Magnetic moments of Pb3Cr2Ge4O14 (P1)

The starting structure is that of Pb3Ga2Ge4O14 (P321), with Ga replaced by Cr.

Method
VASP relaxed the atoms and the lattice in PBE+U, with PBE PAW potentials (O, Cr_pv, Ge_d, Pb_d), a 520 eV cutoff, Gaussian smearing of 0.05 eV, U = 3.7 eV on Cr d and 3×3×5 k-points along the computed cell's own vectors. r2SCAN was run once at that geometry, with no U, from the same starting spins. Its potential for Cr has the 3p shell in the core. The spins are collinear and spin–orbit coupling is left out, so no moment has an orbital part. An atom's moment is the part within a sphere round it, so the atoms' moments needn't add up to the cell's. In a test, such moments on V to Ni lay typically 0.2 to 0.4 μB from measured ordered moments. In a test, a search of spin orders like the one below ended with antiparallel spins for three in four known antiferromagnets, and with parallel ones for seven in eight ferromagnets.

Computing times, on virtual CPUs of a shared server
Method | k-points | Work | Runs | Total CPU time
PBE+U (VASP) | 3×3×5 | 1 cell of 23 atoms, relaxed | 32 | 27 h
r2SCAN (VASP) | 3×3×5 | 1 cell of 23 atoms, fixed geometry | 1 | 2 h
A total includes any relaxation, mostly from another method's geometry, and further runs for band edges, spin states, other properties or references, whose cells and meshes can differ.

The PBE+U formation energy is against the pure elements, each relaxed by the same method but with no U on Cr. It includes the fitted corrections of Wang et al. (2021) that the Materials Project uses: −0.687 eV for each O and −1.999 eV for each Cr. In a test on known compounds, such values lay typically 0.05 eV per atom from measured enthalpies, and over 0.18 in one case of ten. It doesn't show whether the crystal is stable against other compounds.

Structure
The crystal is triclinic (P1). Its 23-atom cell in extended XYZ format, in Å:
23
Lattice="9.146 -0.2644 -0.0112 -4.8019 7.5493 -0.0182 -0.0063 -0.0154 4.8939" pbc="T T T"
O 5.03 2.396 4.047
O 1.562 5.37 3.184
O -1.91 5.883 3.104
O 2.972 6.627 1.085
O 0.075 1.599 1.099
O 6.38 1.716 1.64
O 7.782 0.416 3.736
O 3.591 0.758 1.838
O 3.418 3.824 1.774
O -3.489 6.713 1.059
O 4.395 5.682 3.733
O -0.732 3.35 3.253
O -0.047 4.932 0.742
O 1.346 0.797 3.723
Cr 4.561 2.337 2.295
Cr -0.237 5.071 2.559
Ge -2.608 7.404 2.454
Ge -4.767 7.525 4.847
Ge -1.148 1.836 2.393
Ge 3.178 5.461 2.438
Pb 5.637 0.103 4.866
Pb -2.745 4.494 4.855
Pb 1.49 3.338 4.879

Spin moments in μB, in the same order of atoms:
PBE+U: −0.04 −0.01 0.00 0.00 0.00 0.00 0.00 −0.01 0.00 0.00 0.00 −0.01 −0.02 0.00 2.89 2.86 0.01 0.00 0.01 0.02 0.01 0.01 0.01
r2SCAN: −0.01 0.01 0.01 0.00 0.00 0.01 0.00 0.00 0.02 0.00 0.00 0.00 0.02 0.00 2.78 2.75 0.02 0.00 0.02 0.02 0.01 0.01 0.01

Results
Net spin moment of the 23-atom cell: PBE+U gives 6.00 μB, r2SCAN gives 6.01 μB
Formation energy: PBE+U gives −1.909 eV/atom
Volume: PBE+U gives 14.42 Å³ per atom

In PBE+U the state given has parallel spins, and a gap at the computed k-points. Its spins started with sizes of 4 μB on Cr. The crystal was first relaxed from a start with parallel spins, and one other pattern of signs was then tried at that geometry. The first state was taken further. The other had antiparallel spins that cancel, and lay 19 meV per atom of Cr above it. An order that wasn't tried may lie lower. While the symmetry was kept, the lowest of these states had partly filled d levels and no gap. So it was relaxed again with no symmetry, which lets the d orbitals fill otherwise. That lowered it by 60 meV per atom, and gave the structure and values here. The orders weren't compared again. Any distortions of under 0.02 Å were then averaged out. The crystal started in the space group P321 and ended in P1. That change may belong to this one state at 0 K, and need not be seen in a sample.